Relaxed structures: Pt8PdAl2

One point defect at a time was put into Pt8PdAl2: Al vacancy; Pt vacancy (site 4 of 4). The perfect cell has 33 atoms. Its lattice was held, and the atoms relaxed.

Pt8PdAl2 (P-1), relaxed in r2SCAN:
{"group": "P-1", "cell": {"a": 3.918, "b": 6.265, "c": 7.272, "alpha": 106.58, "beta": 105.63, "gamma": 90.0}, "sites": [["Al", "2i", 0.277, 0.3464, 0.5537], ["Pd", "1a", 0, 0, 0], ["Pt", "2i", 0.1006, 0.4657, 0.2006], ["Pt", "2i", 0.1797, 0.9247, 0.3596], ["Pt", "2i", 0.3496, 0.7826, 0.7001], ["Pt", "2i", 0.4525, 0.2737, 0.9049]]}

Pt8PdAl2 (P-1), relaxed in PBEsol:
{"group": "P-1", "cell": {"a": 3.903, "b": 6.218, "c": 7.236, "alpha": 73.59, "beta": 74.35, "gamma": 90.0}, "sites": [["Al", "2i", 0.2767, 0.3467, 0.4468], ["Pd", "1a", 0, 0, 0], ["Pt", "2i", 0.0994, 0.4642, 0.8016], ["Pt", "2i", 0.1797, 0.9222, 0.6404], ["Pt", "2i", 0.3513, 0.7865, 0.2969], ["Pt", "2i", 0.4533, 0.273, 0.0936]]}

Pt8PdAl2 (P-1), relaxed in r2SCAN+rVV10:
{"group": "P-1", "cell": {"a": 3.906, "b": 6.238, "c": 7.244, "alpha": 73.48, "beta": 74.36, "gamma": 90.0}, "sites": [["Al", "2i", 0.2767, 0.3468, 0.4467], ["Pd", "1a", 0, 0, 0], ["Pt", "2i", 0.1002, 0.4653, 0.8], ["Pt", "2i", 0.1797, 0.9241, 0.6403], ["Pt", "2i", 0.3502, 0.7839, 0.2988], ["Pt", "2i", 0.4527, 0.2734, 0.0947]]}

A neutral Al vacancy in Pt8PdAl2 (P-1), 33-atom cell, relaxed in r2SCAN:
32
Lattice="-1.8606 3.9181 5.9819 -5.1422 1.959 -5.9871 -7.0028 -5.8771 -0.0053" pbc="T T T"
Pt -10.455 -1.99 -4.701
Pt -6.338 -0.019 -4.354
Al -8.924 -0.04 -3.91
Pt -4.646 1.96 -3.244
Pt -7.545 -1.991 -2.773
Pt -7.582 1.95 -2.793
Al -10.161 -2.069 -2.149
Al -3.161 0.113 -2.15
Pt -5.817 -0.005 -1.659
Pt -5.827 3.929 -1.656
Pt -8.717 -0.023 -1.29
Pt -8.632 -3.902 -1.221
Pt -4.349 -1.969 -0.451
Pt -4.335 1.975 -0.496
Pt -11.346 -0.003 -0.409
Pd -7.004 -1.938 0.022
Pd -7.011 1.95 -0.016
Pd -7.001 5.863 -0.006
Pt -2.671 -0.004 0.434
Pt -9.69 -1.914 0.479
Pt -9.682 1.916 0.477
Pt -5.308 0.007 1.283
Pt -5.318 3.944 1.275
Pt -8.202 -3.9 1.643
Pt -8.199 0.001 1.654
Al -3.786 1.994 2.061
Pt -6.418 -1.973 2.807
Pt -6.439 1.973 2.773
Pt -9.424 -1.916 3.203
Al -5.08 0.001 3.909
Pt -7.676 -0.006 4.333
Pt -3.573 1.964 4.683

A neutral Al vacancy in Pt8PdAl2 (P-1), 33-atom cell, relaxed in PBEsol:
32
Lattice="-1.84 3.9034 5.9399 -5.1276 1.9517 -5.9583 -6.9676 -5.8551 -0.0184" pbc="T T T"
Pt -10.423 -1.978 -4.715
Pt -6.3 -0.017 -4.344
Al -8.89 -0.033 -3.901
Pt -4.64 1.953 -3.238
Pt -7.499 -1.981 -2.765
Pt -7.53 1.943 -2.78
Al -10.11 -2.061 -2.159
Al -3.144 0.112 -2.146
Pt -5.806 -0.006 -1.654
Pt -5.815 3.915 -1.65
Pt -8.659 -0.022 -1.275
Pt -8.583 -3.887 -1.21
Pt -4.32 -1.958 -0.474
Pt -4.311 1.966 -0.513
Pt -11.281 -0.006 -0.443
Pd -6.968 -1.933 0.007
Pd -6.976 1.943 -0.027
Pd -6.966 5.844 -0.02
Pt -2.664 -0.001 0.445
Pt -9.645 -1.909 0.473
Pt -9.638 1.909 0.472
Pt -5.3 0.006 1.242
Pt -5.302 3.926 1.234
Pt -8.141 -3.886 1.613
Pt -8.146 0 1.625
Al -3.766 1.98 2.043
Pt -6.419 1.965 2.735
Pt -6.399 -1.964 2.77
Pt -9.357 -1.912 3.171
Al -5.044 0 3.873
Pt -7.641 -0.005 4.299
Pt -3.53 1.954 4.671

A neutral Al vacancy in Pt8PdAl2 (P-1), 33-atom cell, relaxed in r2SCAN+rVV10:
32
Lattice="-1.8499 3.9059 5.9571 -5.1258 1.953 -5.9665 -6.9757 -5.8589 -0.0094" pbc="T T T"
Pt -10.419 -1.984 -4.695
Pt -6.312 -0.018 -4.343
Al -8.895 -0.037 -3.898
Pt -4.632 1.954 -3.234
Pt -7.515 -1.985 -2.768
Pt -7.547 1.944 -2.783
Al -10.122 -2.061 -2.149
Al -3.149 0.111 -2.144
Pt -5.801 -0.006 -1.653
Pt -5.81 3.918 -1.65
Pt -8.678 -0.023 -1.284
Pt -8.599 -3.89 -1.219
Pt -4.329 -1.963 -0.456
Pt -4.318 1.968 -0.498
Pt -11.3 -0.004 -0.416
Pd -6.976 -1.934 0.017
Pd -6.984 1.944 -0.019
Pd -6.974 5.847 -0.011
Pt -2.663 -0.002 0.436
Pt -9.653 -1.91 0.474
Pt -9.645 1.91 0.472
Pt -5.294 0.006 1.268
Pt -5.299 3.933 1.263
Pt -8.164 -3.888 1.629
Pt -8.165 0 1.64
Al -3.773 1.985 2.054
Pt -6.397 -1.967 2.79
Pt -6.418 1.967 2.756
Pt -9.383 -1.91 3.185
Al -5.055 0.001 3.888
Pt -7.646 -0.006 4.315
Pt -3.55 1.958 4.67

A neutral Pt vacancy (site 4 of 4) in Pt8PdAl2 (P-1), 33-atom cell, relaxed in r2SCAN:
32
Lattice="-1.8606 3.9181 5.9819 -5.1422 1.959 -5.9871 -7.0028 -5.8771 -0.0053" pbc="T T T"
Pt -10.446 -1.936 -4.678
Pt -6.306 -0.016 -4.355
Al -8.9 0.005 -3.923
Pt -4.584 1.959 -3.2
Pt -7.496 -1.971 -2.761
Pt -7.527 1.947 -2.788
Al -10.256 -1.933 -2.085
Al -3.234 -0.021 -2.09
Pt -5.835 0.001 -1.639
Pt -5.833 3.918 -1.642
Pt -8.705 -3.885 -1.309
Pt -8.723 0.006 -1.311
Pt -4.373 -1.972 -0.464
Pt -11.341 0.016 -0.468
Pt -4.365 1.951 -0.438
Pd -7.018 -1.936 0.009
Pd -7.024 1.916 0.024
Pt -2.643 -0.004 0.426
Pt -9.633 -1.917 0.48
Pt -9.64 1.911 0.517
Pt -5.318 -0.014 1.295
Pt -5.298 3.918 1.285
Pt -8.187 -3.897 1.635
Al -10.671 0.012 2.045
Al -3.772 1.944 2.076
Pt -6.52 -1.932 2.758
Pt -6.479 1.94 2.755
Pt -9.413 -1.933 3.204
Al -5.114 -0.006 3.916
Pt -7.713 -0.001 4.245
Pt -3.568 1.91 4.696
Pd -8.851 -1.94 5.966

A neutral Pt vacancy (site 4 of 4) in Pt8PdAl2 (P-1), 33-atom cell, relaxed in PBEsol:
32
Lattice="-1.84 3.9034 5.9399 -5.1276 1.9517 -5.9583 -6.9676 -5.8551 -0.0184" pbc="T T T"
Pt -10.415 -1.929 -4.694
Pt -6.272 -0.015 -4.343
Al -8.872 0.007 -3.912
Pt -4.579 1.951 -3.199
Pt -7.482 1.941 -2.777
Pt -7.458 -1.957 -2.75
Al -10.201 -1.929 -2.095
Al -3.219 -0.02 -2.085
Pt -5.824 0.002 -1.635
Pt -5.817 3.901 -1.637
Pt -8.644 -3.874 -1.292
Pt -8.666 0.007 -1.293
Pt -4.345 -1.962 -0.487
Pt -11.282 0.015 -0.499
Pt -4.335 1.943 -0.464
Pd -6.956 -5.839 -0.026
Pd -6.982 -1.928 -0.002
Pd -6.985 1.91 0.009
Pt -2.635 -0.003 0.436
Pt -9.59 -1.913 0.472
Pt -9.594 1.909 0.5
Pt -5.283 3.902 1.243
Pt -5.309 -0.013 1.253
Pt -8.128 -3.885 1.605
Al -10.601 0.008 2.013
Al -3.754 1.936 2.054
Pt -6.497 -1.923 2.722
Pt -6.461 1.931 2.716
Pt -9.346 -1.936 3.178
Al -5.077 -0.003 3.877
Pt -7.677 0 4.218
Pt -3.524 1.907 4.683

A neutral Pt vacancy (site 4 of 4) in Pt8PdAl2 (P-1), 33-atom cell, relaxed in r2SCAN+rVV10:
32
Lattice="-1.8499 3.9059 5.9571 -5.1258 1.953 -5.9665 -6.9757 -5.8589 -0.0094" pbc="T T T"
Pt -10.413 -1.93 -4.674
Pt -6.281 -0.015 -4.344
Al -8.874 0.006 -3.911
Pt -4.571 1.953 -3.193
Pt -7.466 -1.963 -2.753
Pt -7.496 1.941 -2.78
Al -10.213 -1.927 -2.086
Al -3.219 -0.021 -2.086
Pt -5.815 0.002 -1.635
Pt -5.815 3.904 -1.636
Pt -8.666 -3.873 -1.3
Pt -8.683 0.006 -1.302
Pt -4.353 -1.967 -0.47
Pt -11.298 0.016 -0.477
Pt -4.345 1.947 -0.443
Pd -6.964 -5.84 -0.019
Pd -6.99 -1.926 0.007
Pd -6.996 1.906 0.021
Pt -2.636 -0.004 0.427
Pt -9.596 -1.908 0.478
Pt -9.601 1.903 0.51
Pt -5.306 -0.014 1.279
Pt -5.282 3.906 1.27
Pt -8.151 -3.887 1.621
Al -10.627 0.011 2.032
Al -3.761 1.937 2.067
Pt -6.499 -1.925 2.74
Pt -6.459 1.932 2.737
Pt -9.37 -1.929 3.189
Al -5.088 -0.006 3.894
Pt -7.685 0 4.227
Pt -3.544 1.906 4.684
